Relaxed structures: HgCoS2

In HgCoS2, a fraction x of the Hg atoms was replaced by Cu. Every composition used one cell of 16 atoms with 4 of these sites, and the atoms and the lattice relaxed.

HgCoS2 (R-3m), relaxed in r2SCAN (VASP):
{"group": "R-3m", "cell": {"a": 3.37, "c": 22.522}, "sites": [["Co", "3a", 0, 0, 0], ["Hg", "3b", 0, 0, 0.5], ["S", "6c", 0, 0, 0.383]]}

CuHg3Co4S8 (R-3m), unstable to distortion according to a learned potential, relaxed in PBEsol (VASP):
{"group": "R-3m", "cell": {"a": 6.691, "c": 21.108}, "sites": [["Co", "3b", 0, 0, 0.5], ["Co", "9d", 0, 0.5, 0.5], ["Cu", "3a", 0, 0, 0], ["Hg", "9e", 0, 0.5, 0], ["S", "6c", 0, 0, 0.1065], ["S", "18h", 0.0021, 0.5011, 0.8832]]}

CuHgCo2S4 (P2/m), relaxed in r2SCAN (VASP):
{"group": "P2/m", "cell": {"a": 5.856, "b": 3.388, "c": 7.157, "beta": 105.76}, "sites": [["Co", "1a", 0, 0, 0], ["Co", "1e", 0.5, 0.5, 0], ["Cu", "1f", 0, 0.5, 0.5], ["Hg", "1g", 0.5, 0, 0.5], ["S", "2m", 0.3811, 0, 0.1505], ["S", "2n", 0.1037, 0.5, 0.8196]]}

CuHgCo2S4 (P2/m), relaxed in PBEsol (VASP):
{"group": "P2/m", "cell": {"a": 5.783, "b": 3.346, "c": 7.095, "beta": 105.64}, "sites": [["Co", "1a", 0, 0, 0], ["Co", "1e", 0.5, 0.5, 0], ["Cu", "1f", 0, 0.5, 0.5], ["Hg", "1g", 0.5, 0, 0.5], ["S", "2m", 0.3801, 0, 0.1483], ["S", "2n", 0.1046, 0.5, 0.8223]]}

Cu3HgCo4S8 (R-3m), relaxed in PBEsol (VASP):
{"group": "R-3m", "cell": {"a": 6.666, "c": 19.992}, "sites": [["Co", "3b", 0, 0, 0.5], ["Co", "9d", 0, 0.5, 0.5], ["Cu", "9e", 0, 0.5, 0], ["Hg", "3a", 0, 0, 0], ["S", "6c", 0, 0, 0.1179], ["S", "18h", 0.0032, 0.5016, 0.1084]]}

CuCoS2 (R-3m), relaxed in r2SCAN (VASP):
{"group": "R-3m", "cell": {"a": 3.354, "c": 19.751}, "sites": [["Co", "3a", 0, 0, 0], ["Cu", "3b", 0, 0, 0.5], ["S", "6c", 0, 0, 0.3916]]}
